RuPdZn2 (P4/mmm)

This crystal was built from IrPdZn2 (P4/mmm) by replacing Ir by Ru.

How was it computed?
The geometry is from r2SCAN (our DFT code, 500 eV cutoff) under symmetry constraints. Values from PBEsol (our DFT code) follow a separate relaxation.

Computing times, on virtual CPUs of a shared Intel Xeon server
Method | k-points | One run
r2SCAN (our DFT code) | 8×8×12 | 40 s on 1 CPU
PBEsol (our DFT code) | 8×8×12 | 32 s on 1 CPU
rSCAN (Quantum ESPRESSO) | 8×8×12 | not given
MS-B86bl (VASP) | 8×8×12 | not given
HSE06 (our DFT code) | 7×7×10 | 98 s on 2 CPUs
One run is the wall time to compute the 4-atom cell from scratch, at fixed geometry with those k-points, plus any analysis of its bands, orbitals and charges, which differs between methods.

A machine-learned potential finds that this structure, once disturbed, distorts and gains at least 6 meV per atom. The plasma energy is the unscreened one, from the bands' slopes on the Fermi surface, which was sampled on a fine grid of its own, and not on the k-mesh. It is not the plasmon's energy, which is shifted by transitions between bands. Among metals that have been measured, Drude fits to optical data mostly come within 10% of such values for simple and noble metals. They are up to about 40% lower for transition metals and their compounds, and lower still for strongly correlated ones. The mean over directions is a root mean square. The product ρλ of resistivity and mean free path follows from the Fermi surface alone, which was sampled on a fine grid of its own, and not on the k-mesh. It assumes one mean free path λ for all electrons, and gives neither ρ nor λ by itself. The smaller it is, the less resistivity a thin film's or wire's surfaces add. As a guide to real films it is rough: among metals that have been measured, fits to resistivity against thickness match it for some, and are larger for most, at times tenfold. The mean over directions is a harmonic one.

Where are the atoms?
The crystal is tetragonal (P4/mmm). Its primitive cell in extended XYZ format, in Å:
4
Lattice="4.2478 0 0 0 4.2478 0 0 0 3.0118" pbc="T T T"
Zn 0 2.124 1.506
Zn 2.124 0 1.506
Pd 2.124 2.124 0
Ru 0 0 0

What does the calculation predict?
Formation energy (eV/atom): r2SCAN gives −0.234, PBEsol gives −0.203
Volume per atom (Å³): r2SCAN gives 13.59, PBEsol gives 13.40
Drude plasma energy (mean over directions), in eV: r2SCAN gives 5.29, PBEsol gives 5.23
Resistivity times mean free path, ρλ (mean over directions), in 10⁻¹⁶ Ω m²: r2SCAN gives 7.84, PBEsol gives 7.88

It has no band gap in r2SCAN, and the states at the Fermi level are mainly Ru d. It has none in HSE06 either.

What is known of its stability?
At 0 K, PBEsol finds no imaginary vibration at the zone centre, though the machine-learned potential PET-OMAD-S finds it unstable, with imaginary vibration in a supercell of 64 atoms (down to 29i cm⁻¹).